Computed properties of CdRuNiPb (F-43m)

This crystal was modelled from MgRhNiIn (F-43m) by replacing Mg by Cd, then replacing In by Pb, then replacing Rh by Ru.

How was it computed?
We optimised the atoms and lattice with plane-wave r2SCAN in our DFT code, keeping the symmetry. For comparison we relaxed it with the hybrid HSE06 (our DFT code) and PBEsol (our DFT code).

Computing times, on virtual CPUs of a shared AMD EPYC server
Method | k-points | One run
r2SCAN (our DFT code) | 10×10×10 | 32 s on 1 CPU
PBEsol (our DFT code) | 10×10×10 | 24 s on 1 CPU
LAK (VASP) | 10×10×10 | not given
r2SCAN-L (VASP) | 10×10×10 | not given
HSE06 (our DFT code) | 8×8×8 | 45 s on 4 CPUs
RPA@r2SCAN (VASP) | n/a | not given
One run is the wall time to compute the 4-atom cell from scratch, at fixed geometry with those k-points, plus any analysis of its bands, orbitals and charges, which differs between methods. The RPA's time for a cell covers about twenty starts of its program, on the primitive cell and several k-meshes, which count as one run.

The properties listed below are for a state with no moment on Ni. HSE06 tends to make a metal's bands too wide and its moments too large, so a GGA is often nearer to measurement. The density of states is a broadened average over interpolated bands, and can be 20% or more from the value at the Fermi level itself.

What does the calculation predict?
Property | r2SCAN | HSE06 | PBEsol
Formation energy (eV/atom) | 0.325 | 0.250 | 0.320
Volume per atom (Å³) | 16.51 | 16.33 | 16.22
Bulk modulus (GPa) | n/a | 143 | 146
Density of states at E_F (states/eV per atom) | 0.63 | 0.42 | 0.66
Shear modulus (GPa) | n/a | 32 | 28
Highest phonon at Γ (cm⁻¹) | 173 | 176 | 178

It has no band gap in r2SCAN, and the states at the Fermi level are mainly Ru d and Ni d. It has none in HSE06 either. LAK in the program VASP disagrees on the volume per atom, giving 17.75 Å³.

What is known of its stability?
At 0 K, r2SCAN finds no imaginary vibration at the zone centre. In r2SCAN it is unstable against its elements. The RPA's numerical error is about 5 meV per atom in a crystal with a clear gap and 15 in one without, or at times three times that, so it doesn't resolve smaller differences. Its formation energies count from magnetic elements whose own energies can be 0.1 to 0.2 eV per atom off. In RPA@r2SCAN (VASP), at the r2SCAN geometry, this crystal's formation energy from the elements is 0.257 eV/atom.

Where are the atoms?
data_CdRuNiPb
_symmetry_space_group_name_H-M 'F-43m'
_symmetry_Int_Tables_number 216
_cell_length_a 6.416
_cell_length_b 6.416
_cell_length_c 6.416
_cell_angle_alpha 90
_cell_angle_beta 90
_cell_angle_gamma 90
loop_
_atom_site_label
_atom_site_fract_x
_atom_site_fract_y
_atom_site_fract_z
Cd1 0 0 0
Ni1 0.25 0.25 0.25
Ru1 0.25 0.25 0.75
Pb1 0 0 0.5